Relaxed structures: Y3Au5

In Y3Au5, a fraction x of the Y atoms was replaced by Lu. Every composition used one cell of 8 atoms with 3 of these sites, and the atoms and the lattice relaxed.

Y3Au5 (P-62m), relaxed in OFR2 (VASP):
{"group": "P-62m", "cell": {"a": 7.298, "c": 3.733}, "sites": [["Au", "2d", "1/3", "2/3", 0.5], ["Au", "3g", 0, 0.2307, 0.5], ["Y", "3f", 0, 0.6198, 0]]}

Y3Au5 (P-62m), relaxed in HSE06 (our DFT code):
{"group": "P-62m", "cell": {"a": 7.408, "c": 3.739}, "sites": [["Au", "2d", "1/3", "2/3", 0.5], ["Au", "3g", 0, 0.2308, 0.5], ["Y", "3f", 0, 0.617, 0]]}

Y3Au5 (P-62m), relaxed in optB88-vdW (SIESTA):
{"group": "P-62m", "cell": {"a": 7.466, "c": 3.675}, "sites": [["Au", "2d", "1/3", "2/3", 0.5], ["Au", "3g", 0, 0.2335, 0.5], ["Y", "3f", 0, 0.6186, 0]]}

Y2LuAu5 (Amm2), relaxed in r2SCAN (our DFT code):
{"group": "Amm2", "cell": {"a": 3.716, "b": 12.516, "c": 7.489}, "sites": [["Au", "2b", 0.5, 0, 0.8039], ["Au", "4e", 0.5, 0.1328, 0.1187], ["Au", "4e", 0.5, 0.1456, 0.5044], ["Lu", "2a", 0, 0, 0.3283], ["Y", "4d", 0, 0.1979, 0.8109]]}

Y2LuAu5 (Amm2), relaxed in OFR2 (VASP):
{"group": "Amm2", "cell": {"a": 3.687, "b": 12.419, "c": 7.42}, "sites": [["Au", "2b", 0.5, 0, 0.8001], ["Au", "4e", 0.5, 0.1302, 0.118], ["Au", "4e", 0.5, 0.1482, 0.5043], ["Lu", "2a", 0, 0, 0.3345], ["Y", "4d", 0, 0.1978, 0.8104]]}

Y2LuAu5 (Amm2), relaxed in HSE06 (our DFT code):
{"group": "Amm2", "cell": {"a": 3.71, "b": 12.694, "c": 7.448}, "sites": [["Au", "2b", 0.5, 0, 0.7756], ["Au", "4e", 0.5, 0.1165, 0.1163], ["Au", "4e", 0.5, 0.1627, 0.4998], ["Lu", "2a", 0, 0, 0.3776], ["Y", "4d", 0, 0.1938, 0.8074]]}

YLu2Au5 (Amm2), relaxed in r2SCAN (our DFT code):
{"group": "Amm2", "cell": {"a": 3.667, "b": 12.79, "c": 7.283}, "sites": [["Au", "2b", 0.5, 0, 0.7654], ["Au", "4e", 0.5, 0.1138, 0.1133], ["Au", "4e", 0.5, 0.1712, 0.5002], ["Lu", "4d", 0, 0.189, 0.8089], ["Y", "2a", 0, 0, 0.3898]]}

Lu3Au5 (P-62m), unstable to distortion according to a learned potential, relaxed in r2SCAN (our DFT code):
{"group": "P-62m", "cell": {"a": 7.317, "c": 3.618}, "sites": [["Au", "2d", "1/3", "2/3", 0.5], ["Au", "3g", 0, 0.2298, 0.5], ["Lu", "3f", 0, 0.616, 0]]}

Lu3Au5 (P-62m), unstable to distortion according to a learned potential, relaxed in OFR2 (VASP):
{"group": "P-62m", "cell": {"a": 7.26, "c": 3.595}, "sites": [["Au", "2d", "1/3", "2/3", 0.5], ["Au", "3g", 0, 0.2299, 0.5], ["Lu", "3f", 0, 0.6167, 0]]}

Lu3Au5 (P-62m), unstable to distortion according to a learned potential, relaxed in HSE06 (our DFT code):
{"group": "P-62m", "cell": {"a": 7.35, "c": 3.644}, "sites": [["Au", "2d", "1/3", "2/3", 0.5], ["Au", "3g", 0, 0.2292, 0.5], ["Lu", "3f", 0, 0.6145, 0]]}

Lu3Au5 (P-62m), unstable to distortion according to a learned potential, relaxed in optB88-vdW (SIESTA):
{"group": "P-62m", "cell": {"a": 7.405, "c": 3.581}, "sites": [["Au", "2d", "1/3", "2/3", 0.5], ["Au", "3g", 0, 0.2323, 0.5], ["Lu", "3f", 0, 0.6166, 0]]}
